Relaxed structures: Ga6AlP6As

One point defect at a time was put into Ga6AlP6As: Ga vacancy (site 3 of 6); Ga vacancy (site 4 of 6); P-on-Ga antisite (site 5 of 6). The perfect cell has 42 atoms. Its lattice was held, and the atoms relaxed.

Ga6AlP6As (R3m), relaxed in r2SCAN:
{"group": "R3m", "cell": {"a": 3.879, "c": 66.507}, "sites": [["Al", "3a", 0, 0, 0.7139], ["As", "3a", 0, 0, 0.1786], ["Ga", "3a", 0, 0, 0.1418], ["Ga", "3a", 0, 0, 0.286], ["Ga", "3a", 0, 0, 0.428], ["Ga", "3a", 0, 0, 0.5722], ["Ga", "3a", 0, 0, 0.8584], ["Ga", "3a", 0, 0, 0.9999], ["P", "3a", 0, 0, 0.0355], ["P", "3a", 0, 0, 0.3215], ["P", "3a", 0, 0, 0.4635], ["P", "3a", 0, 0, 0.6077], ["P", "3a", 0, 0, 0.7495], ["P", "3a", 0, 0, 0.8938]]}

Ga6AlP6As (R3m), relaxed in r2SCAN+rVV10:
{"group": "R3m", "cell": {"a": 3.869, "c": 66.324}, "sites": [["Al", "3a", 0, 0, 0.2862], ["As", "3a", 0, 0, 0.8215], ["Ga", "3a", 0, 0, 0.0002], ["Ga", "3a", 0, 0, 0.1417], ["Ga", "3a", 0, 0, 0.4279], ["Ga", "3a", 0, 0, 0.572], ["Ga", "3a", 0, 0, 0.7141], ["Ga", "3a", 0, 0, 0.8583], ["P", "3a", 0, 0, 0.1063], ["P", "3a", 0, 0, 0.2505], ["P", "3a", 0, 0, 0.3924], ["P", "3a", 0, 0, 0.5365], ["P", "3a", 0, 0, 0.6786], ["P", "3a", 0, 0, 0.9646]]}

A neutral Ga vacancy (site 3 of 6) in Ga6AlP6As (R3m), 42-atom cell, relaxed in r2SCAN:
41
Lattice="-5.8192 -3.3597 0 5.8192 -3.3597 0 1.9397 1.1199 22.1691" pbc="T T T"
P -3.88 -2.241 0.78
P -0.002 -2.241 0.784
P 3.879 -2.24 0.78
Ga -3.878 -2.239 3.15
Ga 0.001 -2.239 3.157
Ga 3.881 -2.239 3.15
P 0.001 -4.482 3.94
P 3.878 -4.477 3.94
P 1.944 -1.117 3.94
Ga 0.004 -4.479 6.317
Ga 3.882 -4.477 6.317
Ga 1.945 -1.117 6.317
P -1.926 -3.352 7.102
P 1.935 -3.352 7.1
P 0.004 -0.008 7.1
Ga -1.866 -3.317 9.482
Ga 1.874 -3.316 9.477
Ga 0.005 -0.079 9.477
As 1.943 -5.596 10.315
As 3.885 -2.239 10.315
As 0.006 -2.236 10.602
Ga 1.939 -5.597 12.785
Ga 3.881 -2.242 12.785
P -0.002 -4.364 13.441
P -1.84 -1.179 13.441
P 1.844 -1.175 13.438
Ga -0.005 -4.466 15.79
Ga -1.931 -1.131 15.79
Ga 1.918 -1.133 15.791
P -1.948 -3.365 16.611
P 1.937 -3.365 16.614
P 5.814 -3.36 16.614
Al -1.947 -3.364 18.987
Al 1.939 -3.363 18.988
Al 5.816 -3.359 18.988
P -3.883 -2.242 19.787
P -0.003 -2.242 19.781
P 3.876 -2.241 19.787
Ga -0.001 -2.24 22.156
Ga 3.878 -2.24 22.16
Ga 1.939 1.119 22.16

A neutral Ga vacancy (site 3 of 6) in Ga6AlP6As (R3m), 42-atom cell, relaxed in PBEsol:
41
Lattice="-5.8071 -3.3527 0 5.8071 -3.3527 0 1.9357 1.1176 22.1209" pbc="T T T"
P -3.872 -2.236 0.775
P -0.002 -2.236 0.783
P 3.87 -2.235 0.775
Ga -3.87 -2.235 3.145
Ga 3.872 -2.234 3.145
Ga 0 -2.235 3.158
P 0.001 -4.475 3.941
P 3.868 -4.467 3.941
P 1.941 -1.114 3.941
Ga 0.003 -4.474 6.318
Ga 3.87 -4.466 6.318
Ga 1.943 -1.113 6.318
P -1.918 -3.342 7.11
P 1.924 -3.343 7.109
P 0.003 -0.015 7.109
Ga -1.831 -3.292 9.488
Ga 1.835 -3.29 9.484
Ga 0.004 -0.118 9.484
As 1.938 -5.584 10.305
As 3.876 -2.235 10.305
As 0.005 -2.232 10.75
Ga 1.936 -5.585 12.773
Ga 3.874 -2.237 12.773
P 0 -4.297 13.366
P -1.786 -1.205 13.366
P 1.791 -1.201 13.364
Ga -0.004 -4.451 15.721
Ga -1.921 -1.13 15.721
Ga 1.911 -1.132 15.722
P -1.947 -3.359 16.544
P 1.939 -3.359 16.546
P 5.803 -3.347 16.546
Al -1.943 -3.357 18.923
Al 1.937 -3.357 18.924
Al 5.804 -3.35 18.924
P -3.874 -2.237 19.733
P -0.002 -2.237 19.723
P 3.868 -2.236 19.733
Ga 0 -2.235 22.099
Ga 3.869 -2.235 22.105
Ga 1.935 1.116 22.105

A neutral Ga vacancy (site 3 of 6) in Ga6AlP6As (R3m), 42-atom cell, relaxed in r2SCAN+rVV10:
41
Lattice="-5.8032 -3.3505 0 5.8032 -3.3505 0 1.9344 1.1168 22.1081" pbc="T T T"
P -3.869 -2.234 0.779
P -0.001 -2.234 0.784
P 3.868 -2.233 0.779
Ga -3.867 -2.233 3.143
Ga 3.87 -2.233 3.143
Ga 0 -2.233 3.152
P 0.001 -4.47 3.933
P 3.867 -4.465 3.933
P 1.939 -1.114 3.933
Ga 0.003 -4.469 6.304
Ga 3.869 -4.464 6.304
Ga 1.94 -1.114 6.304
P -1.92 -3.342 7.089
P 1.927 -3.343 7.087
P 0.003 -0.01 7.087
Ga -1.855 -3.305 9.462
Ga 1.859 -3.303 9.458
Ga 0.003 -0.089 9.458
As 1.936 -5.581 10.287
As 3.872 -2.234 10.287
As 0.004 -2.231 10.613
Ga 1.933 -5.581 12.75
Ga 3.871 -2.236 12.75
P -0.001 -4.332 13.39
P -1.817 -1.185 13.39
P 1.823 -1.181 13.387
Ga -0.004 -4.451 15.736
Ga -1.922 -1.128 15.736
Ga 1.912 -1.13 15.737
P -1.943 -3.356 16.557
P 1.935 -3.356 16.559
P 5.799 -3.347 16.559
Al -1.941 -3.354 18.929
Al 1.935 -3.354 18.931
Al 5.801 -3.348 18.931
P -3.871 -2.235 19.731
P -0.002 -2.235 19.723
P 3.866 -2.235 19.731
Ga 0 -2.234 22.094
Ga 3.867 -2.234 22.099
Ga 1.934 1.116 22.099

A neutral Ga vacancy (site 4 of 6) in Ga6AlP6As (R3m), 42-atom cell, relaxed in r2SCAN:
41
Lattice="-5.8192 -3.3597 0 5.8192 -3.3597 0 1.9397 1.1199 22.1691" pbc="T T T"
Ga -1.94 -3.359 0.021
Ga 1.941 -3.36 0.021
Ga 0 0 0.023
P -3.878 -2.239 0.809
P 0 -2.241 0.809
P 3.878 -2.239 0.809
Ga -3.88 -2.24 3.19
Ga 0.001 -2.238 3.189
Ga 3.881 -2.24 3.189
P 0 -4.484 3.965
P -1.935 -1.117 3.965
P 1.936 -1.118 3.965
Ga 0.001 -4.517 6.36
Ga -1.905 -1.1 6.361
Ga 1.908 -1.1 6.36
P -1.939 -3.359 7.091
P 1.941 -3.359 7.091
P 0.002 0.001 7.185
Ga -1.941 -3.36 9.463
Ga 1.939 -3.36 9.463
As -4.124 -2.381 10.207
As 4.122 -2.381 10.207
As -0.001 -1.959 10.207
Ga -3.896 -2.249 12.666
Ga -0.001 -2.222 12.665
Ga 3.895 -2.249 12.665
P -0.001 -4.472 13.468
P -1.947 -1.124 13.468
P 1.946 -1.124 13.468
Ga 0 -4.473 15.838
Ga -1.946 -1.124 15.838
Ga 1.945 -1.123 15.838
P -1.94 -3.36 16.641
P 1.939 -3.36 16.641
P 0 0 16.626
Al -1.94 -3.36 19.021
Al 1.94 -3.36 19.021
Al 0 0 19.012
P -3.881 -2.24 19.81
P 0 -2.239 19.808
P 3.881 -2.241 19.808

A neutral Ga vacancy (site 4 of 6) in Ga6AlP6As (R3m), 42-atom cell, relaxed in PBEsol:
41
Lattice="-5.8071 -3.3527 0 5.8071 -3.3527 0 1.9357 1.1176 22.1209" pbc="T T T"
Ga -1.935 -3.351 0.026
Ga 1.937 -3.353 0.026
Ga -0.001 0 0.031
P -3.869 -2.234 0.817
P 0.001 -2.238 0.817
P 3.87 -2.233 0.817
Ga -3.87 -2.235 3.197
Ga 0.001 -2.236 3.196
Ga 3.871 -2.234 3.196
P 0 -4.478 3.976
P -1.928 -1.113 3.976
P 1.929 -1.113 3.976
Ga 0.001 -4.524 6.368
Ga -1.888 -1.09 6.369
Ga 1.89 -1.09 6.368
P -1.935 -3.352 7.083
P 1.937 -3.352 7.083
P 0.002 0.001 7.267
Ga -1.937 -3.353 9.452
Ga 1.934 -3.354 9.452
As -4.174 -2.41 10.152
As 4.17 -2.409 10.152
As -0.002 -1.889 10.152
Ga -3.891 -2.246 12.613
Ga -0.001 -2.213 12.612
Ga 3.89 -2.247 12.612
P -0.001 -4.459 13.417
P -1.946 -1.124 13.418
P 1.945 -1.124 13.417
Ga 0 -4.462 15.787
Ga -1.944 -1.122 15.787
Ga 1.943 -1.122 15.787
P -1.936 -3.353 16.593
P 1.935 -3.353 16.593
P 0 0 16.572
Al -1.936 -3.353 18.974
Al 1.936 -3.353 18.974
Al 0 0 18.961
P -3.873 -2.236 19.77
P 0 -2.233 19.767
P 3.873 -2.236 19.767

A neutral Ga vacancy (site 4 of 6) in Ga6AlP6As (R3m), 42-atom cell, relaxed in r2SCAN+rVV10:
41
Lattice="-5.8032 -3.3505 0 5.8032 -3.3505 0 1.9344 1.1168 22.1081" pbc="T T T"
Ga 1.936 -3.351 0.024
Ga -1.934 -3.349 0.024
Ga 0 0 0.027
P -3.867 -2.233 0.811
P 0.001 -2.235 0.811
P 3.867 -2.232 0.811
Ga -3.869 -2.234 3.187
Ga 0.001 -2.233 3.186
Ga 3.87 -2.234 3.186
P 0 -4.473 3.961
P -1.929 -1.114 3.961
P 1.93 -1.114 3.961
Ga 0.001 -4.509 6.35
Ga -1.896 -1.095 6.352
Ga 1.898 -1.095 6.35
P -1.933 -3.35 7.074
P 1.935 -3.35 7.074
P 0.002 0.001 7.195
Ga -1.935 -3.351 9.44
Ga 1.933 -3.351 9.44
As -4.127 -2.383 10.168
As 4.125 -2.383 10.168
As -0.001 -1.937 10.168
Ga -3.886 -2.244 12.621
Ga -0.001 -2.214 12.62
Ga 3.885 -2.244 12.62
P -0.001 -4.458 13.422
P -1.943 -1.122 13.423
P 1.942 -1.122 13.422
Ga 0 -4.46 15.787
Ga -1.941 -1.121 15.787
Ga 1.941 -1.121 15.787
P -1.935 -3.351 16.591
P 1.934 -3.351 16.591
P 0 0 16.574
Al -1.935 -3.351 18.967
Al 1.934 -3.351 18.967
Al 0 0 18.957
P -3.87 -2.234 19.757
P 0 -2.232 19.755
P 3.87 -2.235 19.755

A neutral P-on-Ga antisite (site 5 of 6) in Ga6AlP6As (R3m), 42-atom cell, relaxed in r2SCAN:
42
Lattice="-5.8192 -3.3597 0 5.8192 -3.3597 0 1.9397 1.1199 22.1691" pbc="T T T"
Ga -1.945 -3.362 0.008
Ga 1.934 -3.363 0.006
Ga -0.005 -0.004 0.008
P 1.933 -5.601 0.789
P -0.005 -2.245 0.789
P 3.875 -2.243 0.785
Ga -3.882 -2.249 3.149
Ga -0.009 -2.238 3.149
Ga 3.862 -2.25 3.143
P -0.014 -4.488 3.911
P 3.871 -4.484 3.921
P 1.932 -1.125 3.921
P 0.002 -4.479 6.301
Ga 3.882 -4.477 6.275
Ga 1.943 -1.119 6.275
P -1.992 -3.328 7.062
P 2.013 -3.317 7.078
P 0.002 -0.061 7.062
Ga -1.933 -3.358 9.415
Ga 1.95 -3.354 9.423
Ga 5.824 -3.355 9.415
As -3.874 -2.237 10.291
As 0.006 -2.236 10.291
As 3.889 -2.234 10.298
Ga 1.942 -5.597 12.742
Ga 0.004 -2.239 12.742
Ga 3.887 -2.235 12.747
P 0.005 -4.477 13.521
P -1.936 -1.118 13.514
P 1.943 -1.118 13.514
Ga 0.003 -4.478 15.88
Ga -1.938 -1.119 15.875
Ga 1.941 -1.119 15.875
P -1.939 -3.359 16.661
P 1.942 -3.358 16.661
P 0.002 0 16.661
Al -1.943 -3.361 19.03
Al 1.937 -3.361 19.03
Al -0.003 -0.002 19.03
P -3.883 -2.242 19.809
P -0.003 -2.242 19.809
P 3.876 -2.242 19.808

A neutral P-on-Ga antisite (site 5 of 6) in Ga6AlP6As (R3m), 42-atom cell, relaxed in PBEsol:
42
Lattice="-5.8071 -3.3527 0 5.8071 -3.3527 0 1.9357 1.1176 22.1209" pbc="T T T"
Ga -1.942 -3.354 0.014
Ga 1.931 -3.355 0.011
Ga -0.004 -0.005 0.014
P 1.927 -5.588 0.793
P -0.005 -2.242 0.793
P 3.868 -2.237 0.788
Ga -3.876 -2.243 3.147
Ga -0.009 -2.235 3.147
Ga 3.855 -2.244 3.141
P -0.014 -4.478 3.92
P 3.863 -4.475 3.911
P 1.928 -1.123 3.911
P 0.005 -4.468 6.287
Ga 3.875 -4.467 6.258
Ga 1.94 -1.116 6.258
P -1.972 -3.328 7.034
P 0.003 -0.044 7.034
P 1.993 -3.32 7.052
Ga -1.926 -3.353 9.384
Ga 1.942 -3.349 9.395
Ga 5.812 -3.344 9.384
As -3.864 -2.234 10.265
As 0.005 -2.229 10.265
As 3.878 -2.231 10.272
Ga -3.868 -2.233 12.715
Ga 0.003 -2.234 12.715
Ga 3.878 -2.231 12.719
P 0.005 -4.468 13.489
P -1.933 -1.115 13.485
P 1.939 -1.116 13.485
Ga 0.003 -4.468 15.846
Ga -1.934 -1.117 15.842
Ga 1.938 -1.116 15.842
P -1.934 -3.352 16.623
P 1.939 -3.351 16.624
P 0.002 0.001 16.623
Al -1.939 -3.354 18.99
Al 1.932 -3.355 18.991
Al -0.003 -0.002 18.99
P -3.875 -2.238 19.772
P -0.004 -2.237 19.772
P 3.868 -2.237 19.771

A neutral P-on-Ga antisite (site 5 of 6) in Ga6AlP6As (R3m), 42-atom cell, relaxed in r2SCAN+rVV10:
42
Lattice="-5.8032 -3.3505 0 5.8032 -3.3505 0 1.9344 1.1168 22.1081" pbc="T T T"
Ga -1.94 -3.353 0.011
Ga 1.929 -3.354 0.009
Ga -0.005 -0.004 0.011
P 1.927 -5.586 0.79
P -0.005 -2.24 0.79
P 3.864 -2.236 0.785
Ga -3.873 -2.243 3.143
Ga -0.01 -2.233 3.143
Ga 3.851 -2.244 3.137
P -0.015 -4.476 3.906
P 3.859 -4.472 3.91
P 1.926 -1.123 3.91
P 0.003 -4.466 6.288
Ga 3.872 -4.465 6.257
Ga 1.938 -1.115 6.257
P -1.984 -3.32 7.04
P 0.002 -0.058 7.04
P 2.007 -3.309 7.058
Ga -1.927 -3.349 9.387
Ga 1.944 -3.345 9.396
Ga 5.808 -3.344 9.387
As -3.862 -2.231 10.261
As 0.006 -2.229 10.261
As 3.878 -2.228 10.269
Ga 1.937 -5.581 12.705
Ga 0.004 -2.233 12.705
Ga 3.876 -2.229 12.71
P 0.005 -4.464 13.48
P -1.931 -1.115 13.474
P 1.938 -1.115 13.474
Ga 0.003 -4.466 15.834
Ga -1.932 -1.116 15.829
Ga 1.936 -1.116 15.829
P -1.933 -3.349 16.613
P 1.937 -3.349 16.613
P 0.002 0 16.613
Al -1.938 -3.352 18.977
Al 1.932 -3.352 18.978
Al -0.003 -0.002 18.977
P -3.872 -2.236 19.757
P -0.004 -2.235 19.757
P 3.865 -2.236 19.756
